Computed properties of K4Sn4As2SbP (Cm)

K4Sn4As2SbP was derived from K2Pb2AsSb (P3m1) by replacing 50% of the Sb by P in an ordered pattern, then replacing Pb by Sn.

VASP relaxed the cell in r2SCAN, with PBE PAW potentials (P, K_sv, As, Sn_d, Sb), a 500 eV cutoff, Gaussian smearing of 0.02 eV. That geometry also served for the hybrid HSE06 (VASP). A copy was also relaxed with PBEsol (GPAW).

Computing times, on virtual CPUs of a shared Intel Xeon server
Method | k-points | One run
r2SCAN (VASP) | 6×4×6 | not given
r2SCAN (GPAW) | 6×4×6 | 88 min on 8 CPUs
PBEsol (GPAW) | 6×4×6 | 13 min on 8 CPUs
LAK (VASP) | 6×4×6 | not given
HSE06 (VASP) | 3×2×3 | not given
HSE12 (VASP) | 3×2×3 | not given
One run is the wall time to compute the 12-atom cell from scratch, at fixed geometry with those k-points, plus any analysis of its bands, orbitals and charges, which differs between methods.

Spin-orbit coupling is left out of the properties listed below, though the crystal holds Sb. The formation energy's elemental references include orthorhombic P.

The crystal is monoclinic (Cm). Its primitive cell in fractional coordinates:
a, b, c = 4.178, 7.244, 13.524 Å; α, β, γ = 105.66°, 98.89°, 90°
K 0.0075 0.01 0.0151
K 0.5027 0.5022 0.0054
K 0.7606 0.0823 0.5211
K 0.2549 0.6008 0.5098
As 0.9156 0.2489 0.8312
As 0.418 0.7526 0.8359
P 0.6654 0.6651 0.3308
Sb 0.1661 0.1637 0.3322
Sn 0.366 0.0292 0.7321
Sn 0.8659 0.5364 0.7319
Sn 0.1144 0.7557 0.2289
Sn 0.6124 0.3027 0.2249

Property | r2SCAN | HSE06 | PBEsol
Band gap (eV) | 0.69 | 0.87 | 0.47
Formation energy (eV/atom) | −0.457 | n/a | −0.362
Volume per atom (Å³) | 32.42 | n/a | 31.45
Harmonic-mean electron mass (m_e) | 0.130 | n/a | 0.116
Harmonic-mean hole mass (m_e) | 0.42 | n/a | 0.39

In r2SCAN the gap is nearly direct; the conduction edge is mainly Sn p, Sn s and As s.

At 0 K, the machine-learned potential PET-OMat-S finds no imaginary vibration in a supercell of 24 atoms.